Sn3GeSi8 (Cm)

The starting structure is that of Si (P6_3/mmc), with 1/12 of the Si replaced by Ge and 1/4 of the Si replaced by Sn in one ordered arrangement.

How was it computed?
PBEsol: plane-wave DFT (VASP), gave the structure
PET-OMAD-S: machine-learned potential, relaxed for itself

Computing times, on virtual CPUs of a shared server
Method | k-points | One run
PBEsol (VASP) | 6×6×3 | 3.5 min on 2 CPUs
PET-OMAD-S | n/a | under 1 s on 1 CPU
One run is the wall time to compute the 12-atom cell from scratch, at fixed geometry with those k-points, plus any analysis of its bands, orbitals and charges, which differs between methods.

What does the calculation predict?
Method | Formation energy (eV/atom) | Volume per atom (Å³) | Bulk modulus (GPa)
PBEsol | 0.123 | 23.43 | n/a
PET-OMAD-S | 0.110 | 23.41 | 69

It has no band gap in PBEsol. The tight-binding model GFN1-xTB has no result, as it failed a test of convergence.

What is known of its stability?
At 0 K, PET-OMAD-S finds no imaginary vibration in a supercell of 24 atoms. In PBEsol it is unstable against its elements.

Where are the atoms?
The crystal is monoclinic (Cm). Its primitive cell in fractional coordinates:
a, b, c = 4.028, 7.768, 9.678 Å; α, β, γ = 105.4°, 90°, 105.03°
Si 0.9079 0.8157 0.7731
Si 0.6378 0.2757 0.7146
Si 0.2439 0.4878 0.4045
Si 0.961 0.9219 0.3585
Si 0.3686 0.7371 0.2919
Si 0.0899 0.1798 0.2557
Si 0.708 0.416 0.9637
Si 0.4166 0.8331 0.9062
Ge 0.2997 0.5994 0.0341
Sn 0.0324 0.0648 0.6374
Sn 0.758 0.516 0.5707
Sn 0.5763 0.1527 0.0895